Computed properties of Ba2SrZnS4 (P2/m)

Ba2SrZnS4 was derived from Ba2SrCaS4 (P2/m) by replacing Ca by Zn.

Structure relaxed by r2SCAN in our DFT code. Also run on that structure: G0W0@r2SCAN (VASP). Relaxed separately: PBEsol (our DFT code).

Computing times, on virtual CPUs of a shared AMD EPYC server
Method | k-points | One run
r2SCAN (our DFT code) | 4×6×4 | 59 s on 1 CPU
PBEsol (our DFT code) | 4×6×4 | 37 s on 1 CPU
r2SCAN+SOC (our DFT code) | 4×6×4 | 45 s on 2 CPUs
DD-r2SCANH (our DFT code) | 2×3×2 | 47 s on 1 CPU
HSE06 (VASP) | 2×4×2 | not given
G0W0@r2SCAN (VASP) | 2×4×2 | not given
evGW@r2SCAN (VASP) | 2×2×2 | not given
One run is the wall time to compute the 8-atom cell from scratch, at fixed geometry with those k-points, plus any analysis of its bands, orbitals and charges, which differs between methods. One run of DD-r2SCANH (our DFT code) leaves out the run for its permittivity. Semilocal runs correct the energies, forces and stresses of HSE06 (VASP) for a coarse k-mesh, and a single run's time leaves them out.

A machine-learned potential finds that this structure, once disturbed, distorts and gains at least 118 meV per atom. The G0W0@r2SCAN gap is rough, as its basis and k-mesh aren't fully converged. The formation energy's elemental references include the S8 molecule.

Monoclinic, P2/m (No. 10), with a = 7.539 Å, b = 4.138 Å, c = 7.598 Å, β = 111.4°
S 2m (0.743, 0, 0.235), 2n (0.302, 1/2, 0.293)
Zn 1g (1/2, 0, 1/2)
Sr 1e (1/2, 1/2, 0)
Ba 1a (0, 0, 0), 1f (0, 1/2, 1/2)

Ba has 6 S at 3.04 to 3.27 Å; Sr has 6 S at 2.91 to 3.10 Å; Zn has 6 S at 2.70 to 3.17 Å.

Property | r2SCAN | G0W0@r2SCAN | PBEsol
Band gap (eV) | 2.04 | 2.88 | 1.53
Formation energy (eV/atom) | −1.843 | n/a | −1.611
Volume per atom (Å³) | 27.59 | n/a | 26.42
Harmonic-mean electron mass (m_e) | 0.265 | n/a | 0.220
Long-wavelength refractive index | 2.30 | n/a | 2.49
Highest TO phonon at Γ (cm⁻¹) | 276 | n/a | 271

In r2SCAN the gap is direct; the valence edge is mainly S p; the conduction edge is mainly Zn s and Ba s. evGW@r2SCAN tends to overestimate gaps. The self-consistent evGW@r2SCAN in the program VASP gives a band gap of 3.13 eV.

At 0 K, r2SCAN finds it unstable, with imaginary vibration at the zone centre (down to 86i cm⁻¹).